Trigonal Ca2LaAg2Ga7 from first principles

This crystal was built from Ca3Ag2Al7 (R-3m) by replacing 33.3% of the Ca by La in an ordered pattern, then replacing Al by Ga.

VASP relaxed the cell in r2SCAN, with PBE PAW potentials (Ca_sv, Ga_d, Ag, La), a 450 eV cutoff, Gaussian smearing of 0.1 eV. A copy was also relaxed with the machine-learned potential SevenNet-0.

Computing times, on virtual CPUs of a shared Intel Xeon server
Method | k-points | One run
r2SCAN (VASP) | 7×7×7 | 3.1 min on 8 CPUs
r2SCAN-L (VASP) | 7×7×7 | 15 min on 6 CPUs
SevenNet-0 | n/a | under 1 s on 1 CPU
One run is the wall time to compute the 12-atom cell from scratch, at fixed geometry with those k-points, plus any analysis of its bands, orbitals and charges, which differs between methods.

The density of states is a broadened average over interpolated bands, and can be 20% or more from the value at the Fermi level itself.

Trigonal, R-3m (No. 166, hexagonal axes), with a = 5.596 Å, c = 26.527 Å
Ga 3b (0, 0, 1/2), 18h (0.5058, 0.0115, 0.0840)
La 3a (0, 0, 0)
Ca 6c (0, 0, 0.1420)
Ag 6c (0, 0, 0.3374)

Property | r2SCAN | SevenNet-0
Formation energy (eV/atom) | −0.448 | −0.434
Volume per atom (Å³) | 19.98 | 20.53
Bulk modulus (GPa) | n/a | 59
Density of states within 0.4 eV of E_F (states/eV per atom) | 0.35 | n/a

It has no band gap in r2SCAN.

At 0 K, SevenNet-0 finds no imaginary vibration in a supercell of 48 atoms.